Relaxed structures from a DFT study of interstitial W in GeO2 (P42/mnm)

They can include metastable forms and reference structures, such as a clean host or a free molecule. Learned potentials proposed many of the starting structures, and made any amorphous part.

A periodic cell (Ge32O64W, charge +4), relaxed in r2SCAN:
97
Lattice="0 8.8233 -5.7402 8.8233 0 -5.7402 -8.8233 0 -5.7402" pbc="T T T"
O 1.053 7.935 -15.67
O -1.285 7.448 -14.354
O 1.319 5.746 -14.304
Ge 4.403 8.786 -14.319
O 0.876 3.64 -12.926
O -0.894 5.247 -12.908
Ge -2.169 6.616 -12.902
Ge 2.218 6.612 -12.89
O -3.528 8 -12.927
O 0.905 8 -12.901
O 5.317 7.977 -12.912
O 1.241 1.733 -11.478
O -1.297 2.991 -11.475
Ge -4.363 4.377 -11.475
Ge -0.026 4.441 -11.475
Ge 4.452 4.459 -11.474
O -3.088 5.803 -11.474
O 1.325 5.787 -11.475
O 5.736 5.784 -11.474
O -5.722 7.356 -11.475
O 3.105 7.44 -11.475
O -1.332 7.485 -11.474
W -7.125 8.779 -11.464
Ge 4.413 8.787 -11.474
Ge 2.219 6.611 -10.06
Ge -2.26 2.26 -9.998
Ge 2.256 2.456 -9.972
O -3.508 3.575 -10.047
O 0.874 3.639 -10.024
O 5.321 3.597 -10.049
O -5.223 5.186 -10.038
O -0.895 5.246 -10.041
O 3.538 5.235 -10.028
Ge -6.546 6.371 -9.955
Ge -2.169 6.616 -10.046
Ge 6.597 6.573 -10.012
O -3.532 8.002 -10.025
O 0.906 7.998 -10.047
O 5.317 7.976 -10.037
O -0.977 0.87 -9.87
O 5.65 1.402 -8.655
O -5.658 3.045 -8.653
O -3.174 1.402 -8.553
O 1.343 1.401 -8.641
O 3.164 3.046 -8.555
O -1.343 3.064 -8.594
Ge -4.343 4.414 -8.582
Ge -0.035 4.417 -8.591
Ge 4.479 4.416 -8.626
Ge 8.788 4.416 -8.617
O 1.32 5.746 -8.644
O -3.071 5.785 -8.63
O 5.752 5.785 -8.579
O -5.693 7.389 -8.606
O -1.285 7.448 -8.594
O 3.129 7.392 -8.605
Ge 4.403 8.786 -8.63
Ge -0.001 0.025 -8.522
Ge 2.274 6.38 -7.253
O 1.051 7.936 -7.267
O 3.538 0.82 -7.17
Ge -2.194 2.231 -7.168
Ge 2.208 2.194 -7.153
Ge 6.562 2.26 -7.21
Ge -6.567 2.449 -7.238
O -3.501 3.597 -7.159
O 0.895 3.578 -7.179
O 5.314 3.576 -7.161
O -5.285 5.234 -7.181
O 3.598 5.188 -7.17
O -0.864 5.262 -7.156
Ge -2.227 6.572 -7.197
O -0.886 0.856 -7.144
O -5.498 0.742 -7.031
Ge -4.217 0.022 -5.737
Ge 0.011 0.009 -5.732
Ge 8.121 0.177 -5.735
O 5.859 1.271 -5.734
O -3.099 1.424 -5.733
O 1.331 1.365 -5.734
O -1.319 3.046 -5.734
O 3.109 3.029 -5.735
O -5.67 3.09 -5.735
Ge -0.001 4.38 -5.734
O 1.359 5.75 -5.733
O -1.369 7.381 -5.734
O -5.502 0.743 -4.435
O 3.539 0.821 -4.3
O -0.883 0.856 -4.321
Ge -2.193 2.231 -4.3
Ge 2.21 2.194 -4.316
O 0.895 3.577 -4.289
O -0.864 5.26 -4.311
Ge 0.006 0.022 -2.941
O -1.345 3.064 -2.873
O 1.347 1.4 -2.829
O -0.977 0.869 -1.598

A periodic cell (Ge32O64W, charge +2, atomic moments summing to 1.9 μB), relaxed in r2SCAN:
97
Lattice="0 8.8233 -5.7402 8.8233 0 -5.7402 -8.8233 0 -5.7402" pbc="T T T"
O 0.983 7.851 -15.632
O 1.338 5.708 -14.286
O -1.32 7.452 -14.344
Ge 0.034 8.809 -14.314
Ge 4.372 8.806 -14.337
O 0.848 3.667 -12.932
O -0.915 5.262 -12.904
Ge -2.195 6.621 -12.901
Ge 2.216 6.613 -12.892
O -3.528 7.999 -12.926
O 0.892 7.985 -12.89
O 5.291 7.997 -12.917
O 1.258 1.831 -11.475
O -1.33 3.011 -11.474
Ge -0.044 4.442 -11.474
Ge 4.462 4.457 -11.474
O -3.11 5.799 -11.474
O 1.325 5.781 -11.474
O 5.737 5.79 -11.474
O -5.683 7.278 -11.474
O 7.411 7.417 -11.474
O -1.351 7.487 -11.474
O 3.097 7.451 -11.474
W -7.014 8.793 -11.474
Ge 4.397 8.814 -11.474
Ge 2.217 6.613 -10.056
O 0.891 7.985 -10.058
Ge -2.274 2.242 -10.012
Ge 2.218 2.452 -10.007
O -3.532 3.582 -10.043
O 5.331 3.595 -10.042
O 0.846 3.666 -10.016
O -5.263 5.187 -10.026
O -0.915 5.262 -10.044
O 3.552 5.254 -10.035
Ge -6.6 6.42 -9.963
Ge -2.194 6.622 -10.046
Ge 6.583 6.602 -10.011
O -3.528 7.999 -10.022
O 5.291 7.997 -10.031
O -1.012 0.845 -9.903
O 1.333 1.403 -8.653
O 5.647 1.403 -8.65
O 1.339 5.708 -8.662
O -3.177 1.403 -8.558
O -5.693 3.054 -8.635
O -1.351 3.065 -8.61
O 3.13 3.055 -8.574
O 7.472 3.065 -8.598
Ge -4.369 4.416 -8.581
Ge -0.049 4.431 -8.592
Ge 4.455 4.416 -8.627
Ge 8.774 4.431 -8.616
O -3.088 5.787 -8.625
O 5.735 5.787 -8.582
O -5.693 7.393 -8.596
O 3.13 7.393 -8.611
O -1.32 7.452 -8.604
Ge 0.034 8.809 -8.634
Ge 4.371 8.807 -8.612
O 0.982 7.851 -7.316
O -0.871 0.846 -7.172
O 3.511 0.832 -7.174
Ge -2.183 2.222 -7.181
Ge 2.183 2.196 -7.165
Ge 6.549 2.242 -7.196
Ge -6.604 2.452 -7.202
O -3.492 3.594 -7.166
O 0.862 3.565 -7.183
O 5.291 3.582 -7.166
O 3.56 5.187 -7.182
O -5.271 5.253 -7.173
O -0.883 5.271 -7.158
Ge 2.223 6.42 -7.245
Ge -2.241 6.602 -7.196
O -5.436 0.761 -7.062
Ge -4.216 0.026 -5.734
Ge 0 0.006 -5.734
Ge 8.304 0.132 -5.734
O 5.756 1.339 -5.734
O -3.063 1.411 -5.734
O 1.317 1.365 -5.734
O -1.323 3.046 -5.734
O 3.077 3.035 -5.734
O -5.642 3.125 -5.734
Ge -0.008 4.389 -5.734
Ge 4.421 4.388 -5.734
O 1.342 5.713 -5.734
O -5.436 0.761 -4.407
O -0.871 0.846 -4.296
O 3.511 0.832 -4.295
Ge -2.183 2.222 -4.287
Ge 2.183 2.195 -4.304
O 0.862 3.565 -4.285
O -0.883 5.271 -4.31
O 1.333 1.403 -2.815
O -1.012 0.845 -1.565

A periodic cell (Ge32O64W, charge +6), relaxed in r2SCAN:
97
Lattice="0 8.8233 -5.7402 8.8233 0 -5.7402 -8.8233 0 -5.7402" pbc="T T T"
O 0.841 7.942 -15.768
Ge -0.055 8.804 -14.375
O 1.303 5.758 -14.302
O -1.434 7.485 -14.303
Ge 4.443 8.821 -14.261
Ge -2.218 6.409 -12.97
O 0.864 7.99 -12.962
O 0.815 3.58 -12.882
O -0.883 5.222 -12.934
Ge 2.22 6.615 -12.907
O 5.276 7.988 -12.885
O -3.58 8.159 -12.74
O -1.364 3.078 -11.481
Ge -0.035 4.442 -11.48
Ge 4.373 4.457 -11.481
O -3.122 5.779 -11.481
O 1.277 5.822 -11.481
O 5.714 5.774 -11.481
O -1.323 7.348 -11.481
O -5.848 7.507 -11.481
O 3.02 7.521 -11.481
O -3.578 8.157 -10.22
O -0.853 0.861 -10.068
Ge -2.229 2.218 -10.072
O 0.816 3.579 -10.08
O 3.48 5.248 -10.062
O -5.314 5.296 -10.072
Ge 2.22 6.615 -10.054
Ge 6.585 6.618 -10.061
O 5.277 7.988 -10.077
Ge 2.072 2.317 -9.981
O -3.566 3.592 -10.025
O 5.219 3.622 -10.026
O -0.883 5.223 -10.027
Ge -2.218 6.409 -9.991
Ge -6.705 6.542 -9.984
O 0.865 7.991 -10
O 3.428 0.925 -9.818
O 1.304 5.758 -8.66
O -1.434 7.485 -8.658
Ge 4.443 8.822 -8.702
O -3.062 1.372 -8.589
O 1.225 1.403 -8.564
O -5.816 3.112 -8.615
O -1.308 3.05 -8.645
O 3.008 3.113 -8.606
Ge -4.489 4.445 -8.627
Ge -0.003 4.413 -8.589
Ge 4.334 4.446 -8.594
O -3.178 5.814 -8.592
O 5.646 5.814 -8.629
O -5.722 7.456 -8.635
O 3.101 7.457 -8.586
Ge -0.055 8.803 -8.587
O -5.396 0.925 -7.404
Ge -2.247 2.43 -7.25
O 3.52 0.878 -7.173
Ge -6.753 2.318 -7.24
Ge 2.209 2.257 -7.182
O -3.604 3.622 -7.195
O 0.84 3.59 -7.157
O 5.257 3.593 -7.196
O -5.344 5.248 -7.159
O -0.913 5.266 -7.193
Ge 2.118 6.541 -7.238
Ge -2.239 6.618 -7.16
O 0.841 7.942 -7.193
Ge 6.594 2.218 -7.149
O 3.51 5.297 -7.149
O -1.046 0.761 -7.011
Ge -2.287 0.017 -5.741
Ge 0.336 0.019 -5.741
Ge 4.377 0.046 -5.74
W -5.043 0.276 -5.739
O -7.223 1.156 -5.741
O 1.346 1.446 -5.741
O 5.724 1.373 -5.741
O -3.28 1.514 -5.74
O -5.711 2.927 -5.741
O -1.398 3.081 -5.741
O 3.062 3.073 -5.741
Ge 4.374 4.384 -5.74
Ge -0.027 4.453 -5.741
O 1.303 5.794 -5.741
O -1.36 7.445 -5.741
Ge -0.045 8.744 -5.74
O -1.046 0.76 -4.471
O 3.519 0.878 -4.309
Ge 2.209 2.258 -4.301
O 0.84 3.59 -4.324
O -0.913 5.266 -4.289
Ge -2.249 2.429 -4.232
O -3.061 1.372 -2.893
O 1.224 1.403 -2.918
Ge -0.003 4.413 -2.893
O -1.308 3.05 -2.837
O -0.852 0.861 -1.414

A periodic cell (Ge32O64W, charge +3, atomic moments summing to 1 μB), relaxed in r2SCAN:
97
Lattice="0 8.8233 -5.7402 8.8233 0 -5.7402 -8.8233 0 -5.7402" pbc="T T T"
O 1.04 7.894 -15.652
O 1.334 5.728 -14.296
O -1.296 7.447 -14.348
Ge 4.392 8.794 -14.329
O 0.866 3.653 -12.928
O -0.901 5.252 -12.905
Ge -2.178 6.616 -12.902
Ge 2.223 6.613 -12.89
O -3.522 8.001 -12.924
O 0.902 7.992 -12.898
O 5.309 7.989 -12.914
O 1.306 1.772 -11.475
O -1.303 2.993 -11.474
Ge -4.38 4.378 -11.474
Ge -0.028 4.441 -11.474
Ge 4.463 4.461 -11.474
O -3.097 5.8 -11.474
O 1.331 5.785 -11.474
O 5.743 5.788 -11.474
O -5.689 7.302 -11.474
O 3.106 7.447 -11.474
O -1.337 7.484 -11.474
W -7.068 8.756 -11.474
Ge 4.409 8.803 -11.474
Ge 2.223 6.613 -10.057
O 0.902 7.991 -10.05
Ge -2.268 2.253 -10.005
Ge 2.242 2.451 -9.995
O -3.516 3.58 -10.044
O 5.335 3.597 -10.048
O 0.865 3.652 -10.02
O -5.238 5.18 -10.029
O 3.552 5.247 -10.031
O -0.901 5.253 -10.044
Ge -6.559 6.395 -9.957
Ge -2.178 6.616 -10.047
Ge 6.594 6.589 -10.011
O -3.523 8 -10.024
O 5.309 7.989 -10.033
O -1.003 0.855 -9.883
O 1.34 1.399 -8.651
O 5.649 1.403 -8.655
O 1.335 5.728 -8.651
Ge 0.019 0.003 -8.55
O -3.174 1.404 -8.553
O -5.673 3.048 -8.64
O 3.15 3.049 -8.568
O -1.344 3.064 -8.603
O 7.479 3.064 -8.606
Ge -4.35 4.413 -8.578
Ge -0.037 4.423 -8.592
Ge 4.473 4.413 -8.631
Ge 8.787 4.423 -8.616
O -3.074 5.784 -8.627
O 5.749 5.785 -8.581
O -5.682 7.389 -8.596
O -1.297 7.447 -8.6
O 3.141 7.389 -8.612
Ge 4.392 8.795 -8.619
Ge 2.265 6.396 -7.251
O 1.038 7.893 -7.296
O -0.874 0.85 -7.159
O 3.527 0.825 -7.174
Ge -2.185 2.226 -7.174
Ge 2.2 2.192 -7.161
Ge 6.555 2.253 -7.204
Ge -6.58 2.451 -7.213
O -3.489 3.597 -7.161
O 0.882 3.568 -7.182
O 5.308 3.58 -7.164
O -5.271 5.247 -7.177
O 3.585 5.18 -7.179
O -0.867 5.267 -7.157
Ge -2.229 6.588 -7.197
O -5.463 0.75 -7.044
Ge -4.217 0.024 -5.734
Ge 0.01 0.006 -5.734
Ge 8.204 0.169 -5.734
O 5.798 1.316 -5.734
O -3.077 1.415 -5.734
O 1.328 1.364 -5.734
O -1.315 3.044 -5.734
O 3.095 3.029 -5.734
O -5.648 3.121 -5.733
Ge 0.002 4.384 -5.734
O 1.358 5.727 -5.734
O -1.393 7.405 -5.734
O -5.464 0.75 -4.425
O -0.875 0.849 -4.309
O 3.527 0.825 -4.294
Ge -2.185 2.226 -4.295
Ge 2.199 2.191 -4.306
O 0.882 3.568 -4.286
O -0.868 5.267 -4.311
Ge 0.019 0.003 -2.918
O 1.34 1.399 -2.817
O -1.003 0.854 -1.585

A periodic cell (Ge32O64W, charge +5, atomic moments summing to 1 μB), relaxed in r2SCAN:
97
Lattice="0 8.8233 -5.7402 8.8233 0 -5.7402 -8.8233 0 -5.7402" pbc="T T T"
O 0.828 7.939 -15.767
Ge -0.051 8.812 -14.376
O 1.299 5.757 -14.306
O -1.422 7.484 -14.309
Ge -2.224 6.428 -12.969
O 0.867 7.99 -12.961
O 0.807 3.562 -12.89
O -0.884 5.228 -12.929
Ge 2.22 6.622 -12.916
O 5.274 7.992 -12.89
O -3.538 8.133 -12.755
O -1.367 3.079 -11.481
Ge -0.025 4.435 -11.481
Ge 4.35 4.47 -11.481
O -3.117 5.774 -11.481
O 1.287 5.818 -11.481
O 5.71 5.782 -11.48
O -5.896 7.368 -11.481
O -1.317 7.359 -11.481
O 3.02 7.525 -11.481
O -3.538 8.132 -10.206
O -0.854 0.867 -10.068
Ge -2.227 2.219 -10.069
O 0.807 3.562 -10.072
O -5.325 5.274 -10.067
O 3.491 5.277 -10.051
Ge 6.587 6.622 -10.059
O 5.273 7.992 -10.071
Ge 2.107 2.312 -10
O -3.565 3.59 -10.028
O 5.211 3.634 -10.029
O -0.884 5.228 -10.033
Ge -2.224 6.428 -9.992
Ge -6.717 6.532 -10.005
Ge 2.22 6.622 -10.046
O 0.867 7.991 -10
O 3.472 0.937 -9.825
O 1.3 5.757 -8.655
O -1.422 7.484 -8.653
O -3.056 1.374 -8.591
O 1.242 1.396 -8.573
O -5.815 3.118 -8.615
O -1.318 3.055 -8.638
O 3.007 3.118 -8.606
O 7.504 3.055 -8.584
Ge -4.488 4.448 -8.629
Ge -0.007 4.411 -8.594
Ge 4.335 4.448 -8.593
O -3.174 5.814 -8.595
O 5.65 5.813 -8.627
O -5.731 7.458 -8.645
O 3.092 7.458 -8.576
Ge -0.051 8.811 -8.585
Ge 4.433 0.007 -8.527
O -5.35 0.939 -7.396
O 3.52 0.882 -7.169
Ge 6.596 2.219 -7.153
Ge -6.716 2.312 -7.221
Ge 2.203 2.258 -7.186
Ge -2.262 2.434 -7.24
O -3.612 3.634 -7.193
O 0.831 3.577 -7.163
O 5.258 3.59 -7.194
O -5.332 5.277 -7.171
O -0.923 5.261 -7.197
O 3.499 5.274 -7.155
Ge 2.106 6.532 -7.216
Ge -2.236 6.622 -7.162
O 0.828 7.939 -7.195
O -1.031 0.765 -7.015
Ge -2.292 0.03 -5.741
Ge 0.327 0.016 -5.741
Ge 4.379 0.046 -5.741
W -5.05 0.185 -5.741
O -7.217 1.159 -5.741
O 1.348 1.44 -5.74
O 5.725 1.373 -5.74
O -3.234 1.554 -5.74
O -5.774 3.045 -5.74
O -1.388 3.095 -5.741
O 3.058 3.07 -5.741
Ge -0.041 4.438 -5.741
Ge 4.371 4.386 -5.741
O 1.259 5.754 -5.74
O -1.362 7.455 -5.741
Ge -0.033 8.756 -5.74
O -1.032 0.764 -4.467
O 3.519 0.881 -4.313
Ge 2.204 2.259 -4.295
O 0.831 3.576 -4.318
O -0.923 5.261 -4.284
Ge -2.262 2.434 -4.242
Ge 4.433 0.007 -2.954
O -3.056 1.375 -2.891
O 1.242 1.395 -2.908
Ge -0.007 4.411 -2.888
O -0.854 0.867 -1.413

A periodic cell (Ge32O64W, charge +6), relaxed in r2SCAN:
97
Lattice="0 8.8233 -5.7402 8.8233 0 -5.7402 -8.8233 0 -5.7402" pbc="T T T"
O 0.821 7.894 -15.791
O 3.022 7.512 -14.369
O 1.327 5.721 -14.298
O -1.507 7.6 -14.193
Ge 4.43 8.797 -14.244
O 0.769 3.527 -12.885
O -0.816 5.251 -12.926
Ge -2.257 6.235 -12.918
Ge 2.209 6.624 -12.898
O -3.77 7.893 -12.913
O 5.227 7.934 -12.866
O 0.841 7.973 -12.914
O -1.521 7.602 -11.63
O -1.4 3.107 -11.471
O 3.042 3.062 -11.489
Ge -0.038 4.431 -11.46
Ge 4.355 4.471 -11.456
O 1.322 5.747 -11.494
O 5.741 5.741 -11.474
O -5.886 7.517 -11.479
O 3.007 7.521 -11.458
O 7.418 7.5 -11.465
O -3.099 5.712 -11.432
Ge -2.208 2.206 -10.07
O 5.199 3.474 -10.068
O -5.29 5.314 -10.074
O -0.877 5.367 -10.071
Ge 2.159 6.586 -10.075
Ge 6.566 6.621 -10.071
O -3.676 8.017 -10.134
O -0.808 0.876 -10.021
Ge 2.105 2.369 -10.033
O -3.625 3.497 -10.002
O 0.755 3.563 -10.046
O 3.526 5.282 -10.029
Ge -6.699 6.523 -9.98
Ge -2.26 6.638 -10.031
O 0.792 7.913 -10.021
O 5.219 7.962 -10.03
Ge 0.177 0.037 -8.656
O -1.393 3.146 -8.664
O 5.724 5.709 -8.659
Ge 4.207 8.745 -8.724
O 1.389 1.385 -8.617
O -5.832 3.127 -8.596
O 2.983 3.142 -8.599
O 7.438 3.082 -8.6
Ge 4.36 4.376 -8.614
Ge -4.487 4.474 -8.63
Ge -0.043 4.476 -8.606
O 1.318 5.713 -8.643
O -3.118 5.79 -8.623
O -1.447 7.543 -8.626
O 2.948 7.46 -8.611
O -2.965 1.24 -8.457
O -5.297 0.909 -7.291
Ge -2.242 0.003 -7.181
O 3.556 0.904 -7.16
O -0.752 0.979 -7.162
Ge 6.606 2.204 -7.159
Ge -6.732 2.301 -7.197
Ge 2.199 2.259 -7.161
Ge -2.235 2.616 -7.187
O 0.774 3.547 -7.173
O -3.679 3.605 -7.18
O 5.244 3.554 -7.178
O -5.294 5.314 -7.165
O -0.912 5.288 -7.171
O 3.558 5.319 -7.163
Ge 2.103 6.522 -7.216
Ge -2.246 6.625 -7.173
O 0.806 7.917 -7.177
O -3.031 1.25 -5.891
Ge 0.173 0.04 -5.684
Ge 4.378 0.029 -5.739
W -4.825 0.161 -5.657
O -7.283 1.207 -5.713
O 5.772 1.321 -5.72
O 1.39 1.371 -5.73
O -1.407 3.136 -5.694
O 3.008 3.107 -5.731
Ge 4.361 4.358 -5.732
Ge -0.021 4.459 -5.73
O 1.333 5.742 -5.732
Ge -0.041 8.784 -5.748
O -0.862 0.867 -4.346
O 3.552 0.931 -4.319
Ge -2.197 2.213 -4.265
Ge 2.18 2.256 -4.288
O 0.805 3.552 -4.318
O -0.858 5.347 -4.267
O -5.269 1.006 -4.133
Ge -0.043 0.01 -2.854
O -3.04 1.294 -2.869
O 1.338 1.338 -2.874
Ge -0.011 4.378 -2.89
O -0.821 0.905 -1.407

A periodic cell (Ge78O156W, charge +4), relaxed in r2SCAN:
235
Lattice="0 13.235 2.8701 -13.235 0 2.8701 8.8233 4.4117 11.4803" pbc="T T T"
O -5.265 0.865 1.423
O -0.893 5.285 1.442
Ge -2.274 2.311 1.474
O -0.946 0.909 1.587
O 1.342 1.401 2.82
O -7.488 1.414 2.863
O -3.106 1.391 2.881
O -10.101 3.12 2.869
O -5.751 3.065 2.865
O -1.364 3.106 2.885
Ge -4.424 4.423 2.878
Ge -0.024 4.463 2.897
O -3.082 5.753 2.869
O 1.345 5.777 2.876
O -5.737 7.465 2.866
O -1.365 7.456 2.87
Ge -4.42 8.799 2.866
Ge -0.033 8.769 2.87
O -3.089 10.134 2.87
O -1.408 11.78 2.87
O -9.916 0.745 4.16
Ge -6.595 2.236 4.319
Ge -2.223 2.223 4.319
Ge 2.193 2.203 4.326
O -7.943 3.577 4.305
O -3.562 3.558 4.304
O 0.862 3.561 4.296
O -12.38 3.657 4.319
O -9.674 5.264 4.313
O -5.272 5.254 4.314
O -0.865 5.282 4.327
Ge -11.019 6.616 4.306
Ge -6.568 6.605 4.31
Ge -2.225 6.602 4.311
Ge 2.219 6.603 4.315
O -7.907 7.928 4.286
O -3.547 7.956 4.307
O 0.869 7.964 4.308
O -9.607 9.573 4.31
O -5.257 9.661 4.316
O -0.857 9.666 4.306
Ge -2.258 10.948 4.336
Ge -6.587 10.981 4.303
O -3.543 12.37 4.311
Ge -10.993 2.471 4.369
O 1.05 12.327 4.403
O -7.552 1.359 5.697
O 3.079 3.049 5.738
O -1.347 3.065 5.741
Ge -4.399 4.4 5.745
Ge 0.006 4.406 5.749
O -3.07 5.748 5.747
O -7.447 5.77 5.744
O 1.35 5.752 5.743
O -10.145 7.456 5.743
O -5.733 7.459 5.75
O -1.36 7.458 5.741
O 3.076 7.463 5.748
Ge -8.729 8.712 5.741
Ge -4.401 8.787 5.749
O -11.881 10.129 5.738
O -7.48 10.16 5.741
O -10.155 11.744 5.736
O -5.784 11.895 5.733
O -1.309 11.871 5.711
W -11.547 13.174 5.745
Ge -4.413 13.243 5.742
Ge -8.63 13.266 5.736
O -5.757 3.049 5.753
O -10.101 3.075 5.79
Ge -8.765 4.455 5.755
Ge -0.029 8.77 5.753
O 1.334 10.113 5.784
O -3.069 10.155 5.77
Ge -0.015 13.263 5.818
Ge -6.634 2.19 7.171
O -3.543 3.539 7.17
O 0.866 3.548 7.175
O -7.941 3.562 7.181
O 5.293 3.557 7.188
O -5.26 5.248 7.174
O -9.664 5.27 7.182
O -0.857 5.26 7.183
O 3.547 5.252 7.176
Ge -6.573 6.59 7.192
Ge -2.203 6.598 7.18
Ge 2.205 6.603 7.18
O -7.91 7.925 7.196
O 0.848 7.938 7.184
O -3.538 7.95 7.184
O -9.61 9.572 7.165
O -5.258 9.662 7.172
O -0.862 9.67 7.173
O 3.549 9.658 7.161
Ge -6.582 10.988 7.176
Ge -2.191 11.032 7.184
Ge 2.215 11.013 7.197
O -7.979 12.381 7.176
O -3.546 12.383 7.16
O 0.885 12.396 7.173
O -5.299 14.083 7.169
O -0.866 14.109 7.199
Ge -10.953 10.743 7.254
O -5.743 3.046 8.606
O -1.338 3.049 8.604
O 3.074 3.06 8.617
Ge -8.812 4.405 8.618
Ge -4.403 4.386 8.59
Ge 0.002 4.398 8.605
Ge 4.409 4.412 8.611
O -3.069 5.74 8.613
O 1.341 5.743 8.624
O -7.463 5.751 8.617
O 5.726 5.793 8.603
O -5.734 7.466 8.62
O -1.342 7.454 8.617
O 3.065 7.458 8.614
Ge -8.775 8.765 8.636
Ge -4.388 8.816 8.609
Ge -0.004 8.814 8.609
Ge 4.382 8.83 8.602
O -7.486 10.169 8.601
O -3.057 10.175 8.607
O 1.339 10.176 8.606
O -10.124 11.79 8.597
O -5.77 11.885 8.595
O -1.336 11.895 8.602
O 3.07 11.887 8.603
Ge -8.837 13.187 8.629
Ge -4.416 13.231 8.603
Ge 0.001 13.24 8.63
Ge 4.406 13.241 8.608
O -3.076 14.582 8.606
O 1.34 14.584 8.612
O 0.869 3.542 10.041
O -3.521 3.553 10.047
O -5.267 5.264 10.019
Ge -6.614 6.615 10.039
Ge -2.218 6.604 10.027
Ge 2.186 6.606 10.044
Ge 6.55 6.72 10.004
O 0.873 7.973 10.04
O -5.271 9.693 10.018
O -0.85 9.69 10.037
O 3.53 9.69 10.03
Ge -6.623 11.027 10.037
Ge -2.203 11.038 10.039
Ge 2.199 11.044 10.034
O -7.963 12.38 10.045
O -3.558 12.379 10.033
O 0.864 12.38 10.042
O 5.26 12.381 10.035
O -9.722 14.06 10.015
O -5.297 14.079 10.029
O -0.861 14.093 10.046
O 3.542 14.09 10.036
Ge -2.205 15.429 10.037
Ge 2.211 15.445 10.049
O -0.891 5.227 10.069
O 3.562 5.269 10.069
O -7.949 7.959 10.067
O -3.542 7.97 10.058
O 5.233 7.99 10.06
Ge -4.418 4.424 11.405
O -1.278 7.479 11.428
O 5.749 14.569 11.446
Ge -0.01 4.354 11.452
Ge 4.395 4.38 11.482
Ge 8.101 4.574 11.478
O 5.89 5.684 11.482
O -3.066 5.803 11.529
O 1.286 5.761 11.516
O -5.762 7.507 11.467
O 3.06 7.473 11.462
O 7.497 7.462 11.479
Ge -4.433 8.877 11.452
Ge 0.046 8.872 11.463
Ge 4.367 8.871 11.471
O -7.493 10.166 11.468
O -3.065 10.185 11.468
O 1.365 10.188 11.475
O 5.735 10.174 11.471
O -5.772 11.882 11.469
O -1.341 11.89 11.472
O 3.074 11.884 11.468
O 7.454 11.872 11.475
Ge -4.425 13.225 11.467
Ge 0.002 13.236 11.47
Ge 4.393 13.227 11.467
O -7.496 14.589 11.471
O -3.073 14.574 11.47
O 1.348 14.579 11.476
O -5.355 5.316 12.76
Ge -2.17 6.877 12.85
Ge 2.225 6.653 12.894
O 0.875 7.989 12.907
O 5.229 7.988 12.892
O -3.553 8.068 12.899
O -5.304 9.696 12.902
O -0.857 9.68 12.903
O 3.536 9.684 12.92
Ge -6.651 11.04 12.898
Ge -2.204 11.04 12.903
Ge 2.228 11.042 12.905
Ge 6.581 11.032 12.91
O -3.568 12.358 12.901
O 0.885 12.365 12.89
O 5.266 12.379 12.903
O -5.281 14.081 12.908
O -0.845 14.065 12.916
O 3.554 14.085 12.912
O 7.964 14.077 12.912
Ge -6.606 15.442 12.901
Ge -2.187 15.41 12.88
Ge 2.212 15.422 12.908
Ge 6.562 15.359 12.882
O 5.288 16.782 12.916
O -1.088 5.151 13.055
O -3.175 6.141 14.348
Ge -4.452 8.901 14.347
Ge 0.062 8.888 14.347
O -3.067 10.19 14.348
O 1.375 10.193 14.346
O -1.328 11.874 14.345
Ge -4.448 13.185 14.331
Ge 0.052 13.179 14.318
O -3.072 14.516 14.298
O 1.35 14.57 14.353
O -1.298 16.195 14.354
O -5.717 16.274 14.378
O 3.06 16.282 14.356
Ge -2.13 15.156 15.699
O -3.36 16.734 15.689
O -3.547 12.377 15.78
O 0.848 16.789 15.776
